SrZn2Cl2F4 (Cm)

This crystal was derived from SrZn2F6 (C2/m) by replacing 33.3% of the F by Cl in an ordered pattern.

r2SCAN: meta-GGA DFT (our DFT code), gave the structure
HSE06: hybrid DFT (VASP), at the r2SCAN geometry
PBEsol: plane-wave DFT (our DFT code), relaxed for itself

Computing times, on virtual CPUs of a shared Intel Xeon server
Method | k-points | One run
r2SCAN (our DFT code) | 8×8×4 | 3.1 min on 2 CPUs
PBEsol (our DFT code) | 8×8×4 | 3.2 min on 1 CPU
r2SCAN+D4 (our DFT code) | 8×8×4 | 3.3 min on 1 CPU
DD-RSH-CAM (our DFT code) | 4×4×3 | 6.2 min on 1 CPU
HSE06 (VASP) | 4×4×3 | not given
One run is the wall time to compute the 9-atom cell from scratch, at fixed geometry with those k-points, plus any analysis of its bands, orbitals and charges, which differs between methods. One run of DD-RSH-CAM (our DFT code) leaves out the run for its permittivity.

A machine-learned potential finds that this structure, once disturbed, distorts and gains at least 8 meV per atom.

The crystal is monoclinic (Cm). Its primitive cell in fractional coordinates:
a, b, c = 5.478, 5.478, 7.328 Å; α, β, γ = 110.13°, 110.13°, 49.51°
F 0.0076 0.0076 0.6825
F 0.0057 0.0057 0.3268
F 0.3167 0.3167 0.4496
F 0.341 0.341 0.8682
Cl 0.6759 0.6759 0.5861
Cl 0.6785 0.6785 0.0944
Zn 0.1842 0.1842 0.5982
Zn 0.8421 0.8421 0.4187
Sr 0.9482 0.9482 0.9757

At 0 K, r2SCAN finds it unstable, with imaginary vibration at the zone centre (down to 134i cm⁻¹).

Band gap (eV): r2SCAN gives 5.09, HSE06 gives 6.30, PBEsol gives 4.33
Formation energy (eV/atom): r2SCAN gives −2.651, PBEsol gives −2.391
Volume per atom (Å³): r2SCAN gives 17.19, PBEsol gives 17.01
Harmonic-mean electron mass (m_e): r2SCAN gives 0.481, PBEsol gives 0.467
Long-wavelength refractive index: r2SCAN gives 1.61, PBEsol gives 1.67

In r2SCAN the gap is indirect; the valence edge is mainly Cl p, F p and Zn d; the conduction edge is mainly Zn s and Sr s. The hybrid DD-RSH-CAM in our DFT code disagrees on the band gap, giving 8.95 eV.